Sr6SnPbNF (F-43m)

Sr6SnPbNF was derived from Ca6Pb2NF (Fm-3m) by replacing 50% of the Pb by Sn in an ordered pattern, then replacing Ca by Sr.

r2SCAN: meta-GGA DFT (our DFT code), gave the structure
HSE06: hybrid DFT (our DFT code), relaxed for itself
PBEsol: plane-wave DFT (our DFT code), relaxed for itself
SevenNet-0: machine-learned potential, relaxed for itself

Computing times, on virtual CPUs of a shared AMD EPYC server
Method | k-points | One run
r2SCAN (our DFT code) | 5×5×5 | 47 s on 1 CPU
r2SCAN (VASP) | 5×5×5 | not given
PBEsol (our DFT code) | 5×5×5 | 32 s on 1 CPU
v2-sregTM (VASP) | 5×5×5 | not given
revTPSS (VASP) | 5×5×5 | not given
HSE06 (our DFT code) | 3×3×3 | 77 s on 1 CPU
B3LYP (our DFT code) | 3×3×3 | 40 s on 2 CPUs
SevenNet-0 | n/a | under 1 s on 1 CPU
One run is the wall time to compute the 10-atom cell from scratch, at fixed geometry with those k-points, plus any analysis of its bands, orbitals and charges, which differs between methods. Semilocal runs correct the energies, forces and stresses of HSE06 (our DFT code) and B3LYP (our DFT code) for a coarse k-mesh, and a single run's time leaves them out.

Spin-orbit coupling is left out of the properties listed below, though the crystal holds Pb. The HSE06 k-mesh is coarse, which can put its gap about 0.1 eV off.

data_Sr6SnPbNF
_symmetry_space_group_name_H-M 'F-43m'
_symmetry_Int_Tables_number 216
_cell_length_a 10.461
_cell_length_b 10.461
_cell_length_c 10.461
_cell_angle_alpha 90
_cell_angle_beta 90
_cell_angle_gamma 90
loop_
_atom_site_label
_atom_site_fract_x
_atom_site_fract_y
_atom_site_fract_z
N1 0 0 0
F1 0 0 0.5
Sr1 0 0 0.2417
Sn1 0.25 0.25 0.75
Pb1 0.25 0.25 0.25

Band gap (eV): r2SCAN gives 0.22, HSE06 gives 0.35, PBEsol gives 0.00
Formation energy (eV/atom): r2SCAN gives −1.336, HSE06 gives −1.209, PBEsol gives −1.209, SevenNet-0 gives −1.135
Volume per atom (Å³): r2SCAN gives 28.62, HSE06 gives 28.74, PBEsol gives 27.75, SevenNet-0 gives 29.82
Bulk modulus (GPa): PBEsol gives 40, SevenNet-0 gives 31
Harmonic-mean electron mass (m_e): HSE06 gives 0.066
Harmonic-mean hole mass (m_e): HSE06 gives 0.07
Shear modulus (GPa): PBEsol gives 32, SevenNet-0 gives 15

The r2SCAN gap is so narrow that the bands may be crossed or inverted. The hybrid B3LYP in our DFT code disagrees on the band gap, giving 0.81 eV.

At 0 K, r2SCAN finds no imaginary vibration at the zone centre, though r2SCAN in the program VASP finds a vibration that is very soft or unstable.